Relaxed structures: LaRu2Ga2B

In LaRu2Ga2B, one Ga atom in 8 was replaced by Li, Cd or Sn. All runs used one cell of 24 atoms, in which the atoms and the lattice relaxed.

LaRu2Ga2B (P4/mmm), relaxed in HSE06:
{"group": "P4/mmm", "cell": {"a": 4.185, "c": 5.617}, "sites": [["B", "1b", 0, 0, 0.5], ["Ga", "2h", 0.5, 0.5, 0.2388], ["La", "1a", 0, 0, 0], ["Ru", "2e", 0, 0.5, 0.5]]}

LaRu2Ga2B (P4/mmm), relaxed in HISS:
{"group": "P4/mmm", "cell": {"a": 4.176, "c": 5.594}, "sites": [["B", "1b", 0, 0, 0.5], ["Ga", "2h", 0.5, 0.5, 0.2401], ["La", "1a", 0, 0, 0], ["Ru", "2e", 0, 0.5, 0.5]]}

Li substituting for Ga in LaRu2Ga2B (P4/mmm), 1 in 8, relaxed in r2SCAN:
{"group": "I4mm", "cell": {"a": 8.402, "c": 11.241}, "sites": [["B", "8c", 0.2479, 0.2479, 0.9964], ["Ga", "2a", 0, 0, 0.1277], ["Ga", "2a", 0, 0, 0.3675], ["Ga", "2a", 0, 0, 0.6315], ["Ga", "4b", 0, 0.5, 0.1318], ["Ga", "4b", 0, 0.5, 0.3698], ["La", "8c", 0.249, 0.249, 0.2482], ["Li", "2a", 0, 0, 0.8753], ["Ru", "8d", 0, 0.2496, 0.4982], ["Ru", "8d", 0, 0.2539, 0.006]]}

Li substituting for Ga in LaRu2Ga2B (P4/mmm), 1 in 8, relaxed in PBEsol:
{"group": "I4mm", "cell": {"a": 8.346, "c": 11.119}, "sites": [["B", "8c", 0.2482, 0.2482, 0.9965], ["Ga", "2a", 0, 0, 0.1291], ["Ga", "2a", 0, 0, 0.366], ["Ga", "2a", 0, 0, 0.6336], ["Ga", "4b", 0, 0.5, 0.1333], ["Ga", "4b", 0, 0.5, 0.3683], ["La", "8c", 0.2492, 0.2492, 0.2483], ["Li", "2a", 0, 0, 0.8733], ["Ru", "8d", 0, 0.2495, 0.4984], ["Ru", "8d", 0, 0.2536, 0.0055]]}

Li substituting for Ga in LaRu2Ga2B (P4/mmm), 1 in 8, relaxed in HSE06:
{"group": "I4mm", "cell": {"a": 8.382, "c": 11.2}, "sites": [["B", "8c", 0.2479, 0.2479, 0.997], ["Ga", "2a", 0, 0, 0.1264], ["Ga", "2a", 0, 0, 0.3682], ["Ga", "2a", 0, 0, 0.63], ["Ga", "4b", 0, 0.5, 0.1307], ["Ga", "4b", 0, 0.5, 0.3706], ["La", "8c", 0.2483, 0.2483, 0.2486], ["Li", "2a", 0, 0, 0.8757], ["Ru", "8d", 0, 0.2497, 0.4981], ["Ru", "8d", 0, 0.2536, 0.0055]]}

Li substituting for Ga in LaRu2Ga2B (P4/mmm), 1 in 8, relaxed in HISS:
{"group": "I4mm", "cell": {"a": 8.366, "c": 11.158}, "sites": [["B", "8c", 0.2477, 0.2477, 0.9972], ["Ga", "2a", 0, 0, 0.1256], ["Ga", "2a", 0, 0, 0.3688], ["Ga", "2a", 0, 0, 0.6282], ["Ga", "4b", 0, 0.5, 0.1299], ["Ga", "4b", 0, 0.5, 0.3714], ["La", "8c", 0.2479, 0.2479, 0.2486], ["Li", "2a", 0, 0, 0.8765], ["Ru", "8d", 0, 0.2497, 0.498], ["Ru", "8d", 0, 0.2537, 0.0057]]}

Cd substituting for Ga in LaRu2Ga2B (P4/mmm), 1 in 8, relaxed in r2SCAN:
{"group": "I4mm", "cell": {"a": 8.418, "c": 11.349}, "sites": [["B", "8c", 0.2489, 0.2489, 0.9976], ["Cd", "2a", 0, 0, 0.857], ["Ga", "2a", 0, 0, 0.13], ["Ga", "2a", 0, 0, 0.3699], ["Ga", "2a", 0, 0, 0.6252], ["Ga", "4b", 0, 0.5, 0.1337], ["Ga", "4b", 0, 0.5, 0.3709], ["La", "8c", 0.2459, 0.2459, 0.2477], ["Ru", "8d", 0, 0.2504, 0.4988], ["Ru", "8d", 0, 0.2543, 0.008]]}

Cd substituting for Ga in LaRu2Ga2B (P4/mmm), 1 in 8, relaxed in PBEsol:
{"group": "I4mm", "cell": {"a": 8.361, "c": 11.232}, "sites": [["B", "8c", 0.249, 0.249, 0.9975], ["Cd", "2a", 0, 0, 0.8565], ["Ga", "2a", 0, 0, 0.1317], ["Ga", "2a", 0, 0, 0.3683], ["Ga", "2a", 0, 0, 0.6264], ["Ga", "4b", 0, 0.5, 0.1353], ["Ga", "4b", 0, 0.5, 0.3694], ["La", "8c", 0.2463, 0.2463, 0.2477], ["Ru", "8d", 0, 0.2506, 0.499], ["Ru", "8d", 0, 0.2541, 0.0077]]}

Cd substituting for Ga in LaRu2Ga2B (P4/mmm), 1 in 8, relaxed in HSE06:
{"group": "I4mm", "cell": {"a": 8.396, "c": 11.322}, "sites": [["B", "8c", 0.2489, 0.2489, 0.998], ["Cd", "2a", 0, 0, 0.8574], ["Ga", "2a", 0, 0, 0.1289], ["Ga", "2a", 0, 0, 0.3706], ["Ga", "2a", 0, 0, 0.6244], ["Ga", "4b", 0, 0.5, 0.1328], ["Ga", "4b", 0, 0.5, 0.372], ["La", "8c", 0.2452, 0.2452, 0.2475], ["Ru", "8d", 0, 0.2504, 0.4986], ["Ru", "8d", 0, 0.2541, 0.0082]]}

Cd substituting for Ga in LaRu2Ga2B (P4/mmm), 1 in 8, relaxed in HISS:
{"group": "I4mm", "cell": {"a": 8.379, "c": 11.277}, "sites": [["B", "8c", 0.2489, 0.2489, 0.9982], ["Cd", "2a", 0, 0, 0.8575], ["Ga", "2a", 0, 0, 0.128], ["Ga", "2a", 0, 0, 0.3713], ["Ga", "2a", 0, 0, 0.6236], ["Ga", "4b", 0, 0.5, 0.132], ["Ga", "4b", 0, 0.5, 0.3727], ["La", "8c", 0.2449, 0.2449, 0.2476], ["Ru", "8d", 0, 0.2504, 0.4985], ["Ru", "8d", 0, 0.254, 0.0082]]}

Sn substituting for Ga in LaRu2Ga2B (P4/mmm), 1 in 8, relaxed in r2SCAN:
{"group": "I4mm", "cell": {"a": 8.42, "c": 11.387}, "sites": [["B", "8c", 0.2495, 0.2495, 0.499], ["Ga", "2a", 0, 0, 0.1327], ["Ga", "2a", 0, 0, 0.3703], ["Ga", "2a", 0, 0, 0.6235], ["Ga", "4b", 0, 0.5, 0.1331], ["Ga", "4b", 0, 0.5, 0.3705], ["La", "8c", 0.245, 0.245, 0.248], ["Ru", "8d", 0, 0.2508, 0.4991], ["Ru", "8d", 0, 0.2516, 0.0051], ["Sn", "2a", 0, 0, 0.8614]]}

Sn substituting for Ga in LaRu2Ga2B (P4/mmm), 1 in 8, relaxed in PBEsol:
{"group": "I4mm", "cell": {"a": 8.363, "c": 11.271}, "sites": [["B", "8c", 0.2495, 0.2495, 0.4987], ["Ga", "2a", 0, 0, 0.1342], ["Ga", "2a", 0, 0, 0.3688], ["Ga", "2a", 0, 0, 0.6245], ["Ga", "4b", 0, 0.5, 0.1348], ["Ga", "4b", 0, 0.5, 0.3688], ["La", "8c", 0.2452, 0.2452, 0.2481], ["Ru", "8d", 0, 0.251, 0.4992], ["Ru", "8d", 0, 0.2518, 0.0051], ["Sn", "2a", 0, 0, 0.8606]]}

Sn substituting for Ga in LaRu2Ga2B (P4/mmm), 1 in 8, relaxed in HSE06:
{"group": "I4mm", "cell": {"a": 8.393, "c": 11.359}, "sites": [["B", "8c", 0.2494, 0.2494, 0.499], ["Ga", "2a", 0, 0, 0.1321], ["Ga", "2a", 0, 0, 0.3712], ["Ga", "2a", 0, 0, 0.6232], ["Ga", "4b", 0, 0.5, 0.1321], ["Ga", "4b", 0, 0.5, 0.3714], ["La", "8c", 0.245, 0.245, 0.2478], ["Ru", "8d", 0, 0.2507, 0.4992], ["Ru", "8d", 0, 0.2511, 0.005], ["Sn", "2a", 0, 0, 0.8624]]}

Sn substituting for Ga in LaRu2Ga2B (P4/mmm), 1 in 8, relaxed in HISS:
{"group": "I4mm", "cell": {"a": 8.376, "c": 11.314}, "sites": [["B", "8c", 0.2493, 0.2493, 0.4992], ["Ga", "2a", 0, 0, 0.1314], ["Ga", "2a", 0, 0, 0.3719], ["Ga", "2a", 0, 0, 0.6227], ["Ga", "4b", 0, 0.5, 0.1314], ["Ga", "4b", 0, 0.5, 0.3721], ["La", "8c", 0.2449, 0.2449, 0.2478], ["Ru", "8d", 0, 0.2506, 0.4992], ["Ru", "8d", 0, 0.2511, 0.0049], ["Sn", "2a", 0, 0, 0.8629]]}
